Computed properties of KAsF4 (C2)

The starting structure is a calculated one from the Alexandria database (agm005768371).

Our DFT code relaxed the cell in r2SCAN, with our DFT code's soft PAW datasets, plane waves to 500 eV, Gaussian smearing of 0.02 eV. That geometry also served for G0W0@r2SCAN (VASP). A copy was also relaxed with PBEsol (our DFT code).

Computing times, on virtual CPUs of a shared AMD EPYC server
Method | k-points | One run
r2SCAN (our DFT code) | 7×7×5 | 54 s on 1 CPU
PBEsol (our DFT code) | 7×7×5 | 24 s on 1 CPU
r2SCAN+D3(BJ)-ATM (our DFT code) | 7×7×5 | 32 s on 1 CPU
TASK (VASP) | 7×7×5 | not given
HISS (our DFT code) | 4×4×3 | 48 s on 1 CPU
HSE06 (our DFT code) | 4×4×3 | 41 s on 1 CPU
G0W0@r2SCAN (VASP) | 3×3×2 | not given
QSGW (VASP) | 3×3×2 | not given
G0W0+BSE (VASP) | 7×7×5 | not given
One run is the wall time to compute the 6-atom cell from scratch, at fixed geometry with those k-points, plus any analysis of its bands, orbitals and charges, which differs between methods. The time of a method with +BSE in its name includes its semilocal bands and screening, but not the run whose gap it borrows.

The G0W0@r2SCAN k-mesh misses a band edge, which was reached by a step of 0.27 eV along the r2SCAN bands.

data_KAsF4
_symmetry_space_group_name_H-M 'C2'
_symmetry_Int_Tables_number 5
_cell_length_a 7.833
_cell_length_b 4.542
_cell_length_c 6.099
_cell_angle_alpha 90
_cell_angle_beta 109.72
_cell_angle_gamma 90
loop_
_atom_site_label
_atom_site_fract_x
_atom_site_fract_y
_atom_site_fract_z
F1 0.1275 0.4689 0.83
F2 0.1477 0.2426 0.4584
K1 0 0.9903 0
As1 0 0.5126 0.5

K has 8 F at 2.74 to 2.89 Å; As has 4 F at 1.76 to 1.93 Å.

At 0 K, r2SCAN finds no imaginary vibration at the zone centre.

Property | Method and value
Band gap (eV) | r2SCAN gives 5.27, G0W0@r2SCAN gives 8.42, PBEsol gives 4.73
Formation energy (eV/atom) | r2SCAN gives −2.562, PBEsol gives −2.410
Volume per atom (Å³) | r2SCAN gives 17.02, PBEsol gives 17.33
Mean static permittivity | r2SCAN gives 6.2, PBEsol gives 7.2
Bulk modulus (GPa) | PBEsol gives 16
Harmonic-mean electron mass (m_e) | r2SCAN gives 1.695, PBEsol gives 1.890

In r2SCAN the gap is indirect; the valence edge is mainly F p and As s. QSGW tends to overestimate gaps. The self-consistent QSGW in the program VASP gives a band gap of 9.65 eV. Excitons were added by the Bethe-Salpeter equation (G0W0+BSE, in VASP), on PBEsol bands moved rigidly to the gap of G0W0@r2SCAN. In tests, such excitons' binding energies lay up to 35% above those of published calculations. The ions are held still. In a polar crystal their screening weakens the real binding, at times severalfold if it is well under 1 eV. The equation's k-mesh and limited bands can put its refractive index 5% off, or 10% near the absorption edge. Too narrow a borrowed gap puts the excitons too low by as much, and an index too high. In G0W0+BSE, the lowest direct exciton's binding energy is 2.23 eV, the lowest bright exciton's energy is 6.33 eV and the mean refractive index at 589 nm is 1.51. The binding energy counts from the smallest direct gap, and that exciton is bright.